CaZnO2 (I41/amd)

CaZnO2 was derived from MgZnO2 (I41/amd; itself made from MgO by substitution) by replacing Mg by Ca.

How was it computed?
VASP relaxed the cell in r2SCAN, with PBE PAW potentials (O, Ca_sv, Zn), a 520 eV cutoff, Gaussian smearing of 0.1 eV. That geometry also served for PBE+U (VASP; U = 5 eV on Zn d). A copy was also relaxed with PBEsol (Quantum ESPRESSO) and the machine-learned potential SevenNet-0.

Computing times, on virtual CPUs of a shared server
Method | k-points | One run
r2SCAN (VASP) | 13×13×13 | not given
r2SCAN (GPAW) | 13×13×13 | 38 min on 8 CPUs
PBEsol (Quantum ESPRESSO) | 13×13×13 | not given
PBE+U (VASP) | 13×13×13 | not given
SevenNet-0 | n/a | under 1 s on 1 CPU
One run is the wall time to compute the 8-atom cell from scratch, at fixed geometry with those k-points, plus any analysis of its bands, orbitals and charges, which differs between methods.

A machine-learned potential finds that this structure, once disturbed, distorts and gains at least 12 meV per atom.

Where are the atoms?
The crystal is tetragonal, I41/amd (No. 141, origin choice 1), with a = 4.690 Å, c = 8.657 Å. Its sites are O 8e (0, 0, 0.231); Ca 4b (0, 0, 1/2); Zn 4a (0, 0, 0). Ca has 6 O at 2.33 to 2.35 Å; Zn has 6 O at 2.00 to 2.35 Å.

What does the calculation predict?
Property | Method and value
Band gap (eV) | r2SCAN gives 3.01, PBEsol gives 2.47, PBE+U gives 2.73
Formation energy (eV/atom) | r2SCAN gives −2.369, PBEsol gives −2.194, SevenNet-0 gives −2.149
Volume per atom (Å³) | r2SCAN gives 11.90, PBEsol gives 11.67, SevenNet-0 gives 12.15
Bulk modulus (GPa) | SevenNet-0 gives 119
Harmonic-mean electron mass (m_e) | r2SCAN gives 0.352, PBEsol gives 0.341

In r2SCAN the gap is indirect; the valence edge is mainly O p and Zn d; the conduction edge is mainly Zn s and O s.

What is known of its stability?
At 0 K, SevenNet-0 finds it unstable, with imaginary vibration at the zone centre (down to 117i cm⁻¹).